Crystal record: Ca2Zn2SiAl (P-6m2)

Ca2Zn2SiAl was modelled from Ca2Zn2SiGe (P-6m2) by replacing Ge by Al.

We optimised the atoms and lattice with plane-wave PBEsol, keeping the symmetry. For comparison we relaxed it with the hybrid HSE06.

Computing times, on virtual CPUs of a shared AMD EPYC server
Method | k-points | One run
PBEsol | 11×11×5 | 38 s on 1 CPU
HSE06 | 9×9×4 | 63 s on 4 CPUs
One run is the wall time to compute the 6-atom cell from scratch, at fixed geometry with those k-points, plus any analysis of its bands, orbitals and charges, which differs between methods.

A machine-learned potential finds that this structure, once disturbed, distorts and gains at least 21 meV per atom. The plasma energy is the unscreened one, from the bands' slopes on the Fermi surface, which was sampled on a fine grid of its own, and not on the k-mesh. It is not the plasmon's energy, which is shifted by transitions between bands. Among metals that have been measured, Drude fits to optical data mostly come within 10% of such values for simple and noble metals. They are up to about 40% lower for transition metals and their compounds, and lower still for strongly correlated ones. The mean over directions is a root mean square. The product ρλ of resistivity and mean free path follows from the Fermi surface alone, which was sampled on a fine grid of its own, and not on the k-mesh. It assumes one mean free path λ for all electrons, and gives neither ρ nor λ by itself. The smaller it is, the less resistivity a thin film's or wire's surfaces add. As a guide to real films it is rough: among metals that have been measured, fits to resistivity against thickness match it for some, and are larger for most, at times tenfold. The mean over directions is a harmonic one. HSE06 tends to make a metal's bands too wide and its moments too large, so a GGA is often nearer to measurement.

data_Ca2Zn2SiAl
_symmetry_space_group_name_H-M 'P-6m2'
_symmetry_Int_Tables_number 187
_cell_length_a 4.343
_cell_length_b 4.343
_cell_length_c 7.618
_cell_angle_alpha 90
_cell_angle_beta 90
_cell_angle_gamma 120
loop_
_atom_site_label
_atom_site_fract_x
_atom_site_fract_y
_atom_site_fract_z
Si1 0.6667 0.3333 0
Ca1 0 0 0.2473
Zn1 0.3333 0.6667 0
Zn2 0.6667 0.3333 0.5
Al1 0.3333 0.6667 0.5

Property | PBEsol | HSE06
Formation energy (eV/atom) | −0.330 | −0.308
Volume per atom (Å³) | 20.74 | 22.43
Drude plasma energy (mean over directions), in eV | 4.26 | n/a
Resistivity times mean free path, ρλ (mean over directions), in 10⁻¹⁶ Ω m² | 15.2 | n/a

It has no band gap in PBEsol. It has none in HSE06 either.

At 0 K, PBEsol finds it unstable, with imaginary vibration at the zone centre (down to 54i cm⁻¹).